Trigonal In4Ga2PSb5 from first principles

In4Ga2PSb5 was modelled from In4Ga2AsSb5 (Cm; itself made from InSb by substitution) by replacing As by P.

The DFT code relaxed the cell in PBEsol, with the DFT code's soft PAW datasets, plane waves to 420 eV, Gaussian smearing of 0.1 eV. A copy was also relaxed with the machine-learned potential PET-OMAD-S and r2SCAN.

Computing times, on virtual CPUs of a shared Intel Xeon (Granite Rapids) server
Method | k-points | One run
PBEsol | 9×9×2 | 4.3 min on 1 CPU
r2SCAN | 9×9×2 | 1.9 min on 1 CPU
HSE06 | 5×5×1 | 4.7 min on 2 CPUs
PET-OMAD-S | n/a | under 1 s on 1 CPU
One run is the wall time to compute the 12-atom cell from scratch, at fixed geometry with those k-points, plus any analysis of its bands, orbitals and charges, which differs between methods.

The formation energy's elemental references include orthorhombic P.

data_In4Ga2PSb5
_symmetry_space_group_name_H-M 'P3m1'
_symmetry_Int_Tables_number 156
_cell_length_a 4.424
_cell_length_b 4.424
_cell_length_c 21.927
_cell_angle_alpha 90
_cell_angle_beta 90
_cell_angle_gamma 120
loop_
_atom_site_label
_atom_site_fract_x
_atom_site_fract_y
_atom_site_fract_z
Ga1 0.6667 0.3333 0.9902
Ga2 0.6667 0.3333 0.6805
P1 0.6667 0.3333 0.8814
In1 0.3333 0.6667 0.1579
In2 0.3333 0.6667 0.5108
In3 0.6667 0.3333 0.3344
In4 0.3333 0.6667 0.8483
Sb1 0.3333 0.6667 0.0294
Sb2 0.6667 0.3333 0.2064
Sb3 0.3333 0.6667 0.3828
Sb4 0.6667 0.3333 0.5592
Sb5 0.3333 0.6667 0.7186

Method | Formation energy (eV/atom) | Volume per atom (Å³) | Bulk modulus (GPa)
PBEsol | −0.075 | 30.97 | n/a
PET-OMAD-S | −0.082 | 30.92 | 45
r2SCAN | −0.220 | 31.45 | n/a

It has no band gap in PBEsol.

At 0 K, PET-OMAD-S finds no imaginary vibration in a supercell of 48 atoms.